Relaxed structures: PdSBr

In PdSBr, every S atom was replaced by Se or Te. Each began in the structure of PdSBr, and the atoms and the lattice relaxed within its symmetry.

PdSeBr (C2/m), relaxed in rev-vdW-DF2 (VASP):
{"group": "C2/m", "cell": {"a": 13.191, "b": 3.56, "c": 7.33, "beta": 122.68}, "sites": [["Br", "4i", 0.1536, 0, 0.5901], ["Pd", "4i", 0.2006, 0, 0.1655], ["Se", "4i", 0.069, 0.5, 0.935]]}

PdTeBr (C2/m), relaxed in rev-vdW-DF2 (VASP):
{"group": "C2/m", "cell": {"a": 13.082, "b": 3.741, "c": 7.527, "beta": 122.2}, "sites": [["Br", "4i", 0.1472, 0, 0.5542], ["Pd", "4i", 0.2213, 0, 0.1945], ["Te", "4i", 0.0896, 0.5, 0.936]]}

PdSeBr (C2/m), held on the lattice of PdSBr, relaxed in r2SCAN+rVV10 (VASP):
{"group": "C2/m", "cell": {"a": 12.92, "b": 3.437, "c": 7.119, "beta": 119.84}, "sites": [["Br", "4i", 0.1498, 0, 0.7142], ["Pd", "4i", 0.1969, 0, 0.2309], ["Se", "4i", 0.0603, 0.5, 0.195]]}

PdSeBr (C2/m), held on the lattice of PdSBr, relaxed in rev-vdW-DF2 (VASP):
{"group": "C2/m", "cell": {"a": 12.876, "b": 3.452, "c": 7.151, "beta": 120.09}, "sites": [["Br", "4i", 0.1474, 0, 0.7145], ["Pd", "4i", 0.199, 0, 0.2345], ["Se", "4i", 0.0607, 0.5, 0.1981]]}
